Computed properties of Sc3In3AlGaN8 (P2/m)

Sc3In3AlGaN8 was built from Sc3In3Ga2N8 (P2/m; itself made from ScN by substitution) by replacing 50% of the Ga by Al in an ordered pattern.

Method
Structure relaxed by r2SCAN in our DFT code. Also run on that structure: the hybrid HSE06 (our DFT code). Relaxed separately: PBEsol (our DFT code) and the machine-learned potential PET-OMat-S.

Computing times, on virtual CPUs of a shared AMD EPYC server
Method | k-points | One run
r2SCAN (our DFT code) | 5×4×5 | 89 s on 1 CPU
PBEsol (our DFT code) | 5×4×5 | 49 s on 1 CPU
MS-PBEl (VASP) | 5×4×5 | not given
r2SCAN+D3(BJ) (our DFT code) | 5×4×5 | 47 s on 1 CPU
HSE06 (our DFT code) | 3×2×3 | 54 s on 1 CPU
HISS (our DFT code) | 3×2×3 | 65 s on 1 CPU
PET-OMat-S | n/a | under 1 s on 1 CPU
One run is the wall time to compute the 16-atom cell from scratch, at fixed geometry with those k-points, plus any analysis of its bands, orbitals and charges, which differs between methods.

Structure
Monoclinic, P2/m (No. 10), with a = 5.461 Å, b = 6.347 Å, c = 5.519 Å, β = 109.8°
N 2n (0.740, 1/2, 0.244), 2m (0.758, 0, 0.229), 4o (0.237, 0.249, 0.232)
Sc 2j (1/2, 0.249, 0), 1h (1/2, 1/2, 1/2)
Al 1a (0, 0, 0)
Ga 1b (0, 1/2, 0)
In 2k (0, 0.250, 1/2), 1g (1/2, 0, 1/2)

Sc has 6 N at 2.21 to 2.31 Å; Al has 6 N at 2.12 to 2.16 Å; In has 6 N at 2.27 to 2.37 Å.

Stability
At 0 K, r2SCAN finds no imaginary vibration at the zone centre.

Properties
Band gap (eV): r2SCAN gives 1.87, HSE06 gives 2.52, PBEsol gives 1.44
Formation energy (eV/atom): r2SCAN gives −0.900, PBEsol gives −0.806, PET-OMat-S gives −0.711
Volume per atom (Å³): r2SCAN gives 11.25, PBEsol gives 11.15, PET-OMat-S gives 11.53
Mean static permittivity: r2SCAN gives 61.1, PBEsol gives 60.1
Bulk modulus (GPa): PBEsol gives 203, PET-OMat-S gives 179
Harmonic-mean electron mass (m_e): r2SCAN gives 0.267, PBEsol gives 0.250

In r2SCAN the gap is indirect; the valence edge is mainly N p; the conduction edge is mainly N s, Ga s and In s. The hybrid HISS in our DFT code disagrees on the band gap, giving 3.19 eV.